Crystal record: Na8AgAuBr6 (Immm)

This crystal was modelled from Cs4AuBr3 (Cmmm) by replacing 50% of the Au by Ag in an ordered pattern, then replacing Cs by Na.

Method
VASP relaxed the cell in HSE06, with PBE PAW potentials (Na_pv, Br, Ag, Au), a 520 eV cutoff, Gaussian smearing of 0.02 eV, 25% exact exchange screened at 0.2 1/Å, and energies, forces and stresses corrected to twice the k-points along each axis by r2SCAN's change. A copy was also relaxed with r2SCAN (VASP) and the machine-learned potential PET-OMAD-S.

Computing times, on virtual CPUs of a shared Intel Xeon server
Method | k-points | One run
HSE06 (VASP) | 2×2×2 | 6.8 min on 12 CPUs
r2SCAN (VASP) | 5×5×5 | 2.5 min on 16 CPUs
PET-OMAD-S | n/a | under 1 s on 1 CPU
One run is the wall time to compute the 16-atom cell from scratch, at fixed geometry with those k-points, plus any analysis of its bands, orbitals and charges, which differs between methods. Semilocal runs correct the energies, forces and stresses of HSE06 (VASP) for a coarse k-mesh, and a single run's time leaves them out.

The formation energy's elemental references include the Br2 molecule. The HSE06 k-mesh is coarse, which can put its gap about 0.05 eV off.

Properties
Property | HSE06 | r2SCAN | PET-OMAD-S
Band gap (eV) | 1.91 | 1.77 | n/a
Formation energy (eV/atom) | −1.265 | −1.389 | −1.158
Volume per atom (Å³) | 27.66 | 26.62 | 26.53
Bulk modulus (GPa) | n/a | n/a | 19

In HSE06 the gap is direct; the valence edge is mainly Ag s; the conduction edge is mainly Au p, Na s and Ag p.

Stability
At 0 K, PET-OMAD-S finds it unstable, with imaginary vibration at the zone centre (down to 34i cm⁻¹).

Structure
The crystal is orthorhombic (Immm). Its primitive cell in extended XYZ format, in Å:
16
Lattice="0 0 8.4736 4.302 -6.0697 4.2368 4.302 6.0697 4.2368" pbc="T T T"
Br 0 0 2.118
Br 0 0 6.355
Br 2.151 3.035 8.474
Br 2.151 3.035 4.237
Br 2.151 -3.035 8.474
Br 2.151 -3.035 4.237
Na 2.087 0 8.454
Na 2.087 0 4.256
Na 6.517 0 8.454
Na 6.517 0 12.73
Na 4.302 -3.095 10.592
Na 4.302 -3.067 6.355
Na 4.302 3.095 10.592
Na 4.302 3.067 6.355
Ag 4.302 0 10.592
Au 4.302 0 6.355